Relaxed structures: CS2

The crystal structure of CS2 at 1.5 GPa was changed from P42/mnm to trigonal prismatic (2H), Cmce or Pbcn. The composition was held, and the atoms and the lattice relaxed at 1.5 GPa within each structure's symmetry.

CS2 (P63/mmc), at 1.5 GPa, relaxed in LDA (VASP):
{"group": "P6_3/mmc", "cell": {"a": 2.738, "c": 11.574}, "sites": [["C", "2c", "1/3", "2/3", 0.25], ["S", "4f", "1/3", "2/3", 0.6309]]}

CS2 (Cmce), at 1.5 GPa, relaxed in r2SCAN+D3(BJ) (our DFT code):
{"group": "Cmce", "cell": {"a": 5.867, "b": 5.191, "c": 8.808}, "sites": [["C", "4a", 0, 0, 0], ["S", "8f", 0, 0.2092, 0.8743]]}

CS2 (Cmce), at 1.5 GPa, relaxed in rVV10 (our DFT code):
{"group": "Cmce", "cell": {"a": 5.833, "b": 5.168, "c": 8.788}, "sites": [["C", "4a", 0, 0, 0], ["S", "8f", 0, 0.2107, 0.8723]]}

CS2 (Cmce), at 1.5 GPa, relaxed in LDA (VASP):
{"group": "Cmce", "cell": {"a": 5.524, "b": 5.04, "c": 8.507}, "sites": [["C", "4a", 0, 0, 0], ["S", "8f", 0, 0.213, 0.8686]]}

CS2 (Pbcn), at 1.5 GPa, relaxed in r2SCAN+D3(BJ) (our DFT code):
{"group": "Pbcn", "cell": {"a": 5.609, "b": 7.265, "c": 6.682}, "sites": [["C", "4c", 0, 0.3662, 0.75], ["S", "8d", 0.2347, 0.3641, 0.8721]]}

CS2 (Pbcn), at 1.5 GPa, relaxed in LDA (VASP):
{"group": "Pbcn", "cell": {"a": 5.381, "b": 6.977, "c": 6.432}, "sites": [["C", "4c", 0, 0.3676, 0.75], ["S", "8d", 0.2429, 0.3639, 0.8786]]}
